Relaxed structures: ReRu9

In ReRu9, every Ru atom was replaced by Fe, Pd or Pt. Each began in the structure of ReRu9, and the atoms and the lattice relaxed within its symmetry.

RePd9 (P-6m2), held on the lattice of ReRu9, relaxed in LDA (Quantum ESPRESSO):
{"group": "P-6m2", "cell": {"a": 2.684, "c": 21.168}, "sites": [["Pd", "1c", "1/3", "2/3", 0], ["Pd", "2g", 0, 0, 0.1002], ["Pd", "2g", 0, 0, 0.3008], ["Pd", "2h", "1/3", "2/3", 0.2004], ["Pd", "2h", "1/3", "2/3", 0.4022], ["Re", "1b", 0, 0, 0.5]]}
